Triclinic Sr8Pt2PdAu from first principles

This crystal was modelled from Ba4PtPd (C2/m) by replacing Ba by Sr, then replacing 50% of the Pd by Au in an ordered pattern.

Our DFT code relaxed the cell in PBEsol, with our DFT code's soft PAW datasets, plane waves to 420 eV, Gaussian smearing of 0.1 eV. A copy was also relaxed with the hybrid HSE06 (our DFT code) and the machine-learned potential MACE-MPA-0.

Computing times, on virtual CPUs of a shared AMD EPYC server
Method | k-points | One run
PBEsol (our DFT code) | 5×5×4 | 2.2 min on 1 CPU
r2SCAN (our DFT code) | 5×5×4 | 83 s on 2 CPUs
HSE06 (our DFT code) | 5×5×4 | 75 s on 12 CPUs
MACE-MPA-0 | n/a | under 1 s on 1 CPU
One run is the wall time to compute the 12-atom cell from scratch, at fixed geometry with those k-points, plus any analysis of its bands, orbitals and charges, which differs between methods.

HSE06 tends to make a metal's bands too wide and its moments too large, so a GGA is often nearer to measurement. The density of states is a broadened average over interpolated bands, and can be 20% or more from the value at the Fermi level itself.

The crystal is triclinic (P-1). Its primitive cell in fractional coordinates:
a, b, c = 8.235, 8.231, 8.719 Å; α, β, γ = 74.7°, 105.58°, 64.03°
Au 0 0 0
Pd 0.5 0.5 0.5
Sr 0.5536 0.216 0.3312
Sr 0.0554 0.7109 0.8275
Sr 0.9446 0.2891 0.1725
Sr 0.4464 0.784 0.6688
Sr 0.4602 0.7748 0.1684
Sr 0.9485 0.2845 0.6577
Sr 0.0515 0.7155 0.3423
Sr 0.5398 0.2252 0.8316
Pt 0 0 0.5
Pt 0.5 0.5 0

Property | Method and value
Formation energy (eV/atom) | PBEsol gives −0.488, HSE06 gives −0.564, MACE-MPA-0 gives −0.555
Volume per atom (Å³) | PBEsol gives 38.29, HSE06 gives 40.83, MACE-MPA-0 gives 40.85
Bulk modulus (GPa) | PBEsol gives 18, MACE-MPA-0 gives 16
Density of states within 0.4 eV of E_F (states/eV per atom) | PBEsol gives 0.58, HSE06 gives 0.51
Shear modulus (GPa) | PBEsol gives 7, MACE-MPA-0 gives 8

It has no band gap in PBEsol. It has none in HSE06 either. GAM in the program VASP disagrees on the formation energy, giving −0.336 eV/atom.

At 0 K, PBEsol finds no imaginary vibration at the zone centre.